Crystal record: RhPt3Cu2Al3 (Pmm2)

RhPt3Cu2Al3 was derived from IrPt3Cu2Al3 (Pmm2; itself made from Al2Cu by substitution) by replacing Ir by Rh.

The geometry is from r2SCAN (VASP, 500 eV cutoff) under symmetry constraints. Values from PBEsol (VASP) and the machine-learned potential MACE-MPA-0 follow a separate relaxation.

Computing times, on virtual CPUs of a shared Intel Xeon server
Method | k-points | One run
r2SCAN (VASP) | 8×8×4 | 2.9 min on 12 CPUs
PBEsol (VASP) | 8×8×4 | 2.9 min on 2 CPUs
TM (VASP) | 8×8×4 | 4.8 min on 6 CPUs
MACE-MPA-0 | n/a | under 1 s on 1 CPU
One run is the wall time to compute the 9-atom cell from scratch, at fixed geometry with those k-points, plus any analysis of its bands, orbitals and charges, which differs between methods.

A machine-learned potential finds that this structure, once disturbed, distorts and gains at least 270 meV per atom. The density of states is a broadened average over interpolated bands, and can be 20% or more from the value at the Fermi level itself.

Formation energy (eV/atom): r2SCAN gives −0.265, PBEsol gives −0.201, MACE-MPA-0 gives −0.249
Volume per atom (Å³): r2SCAN gives 16.10, PBEsol gives 15.90, MACE-MPA-0 gives 16.60
Density of states at E_F (states/eV per atom): r2SCAN gives 0.41, PBEsol gives 0.43

It has no band gap in r2SCAN.

At 0 K, MACE-MPA-0 finds it unstable, with imaginary vibration at the zone centre (down to 147i cm⁻¹).

Orthorhombic, Pmm2 (No. 25), with a = 4.136 Å, b = 4.251 Å, c = 8.243 Å
Al 1c (1/2, 0, 0.486), 1b (0, 1/2, 0.497), 1c (1/2, 0, 0.841)
Cu 1a (0, 0, 0.000), 1a (0, 0, 0.339)
Rh 1a (0, 0, 0.650)
Pt 1c (1/2, 0, 0.169), 1b (0, 1/2, 0.179), 1b (0, 1/2, 0.838)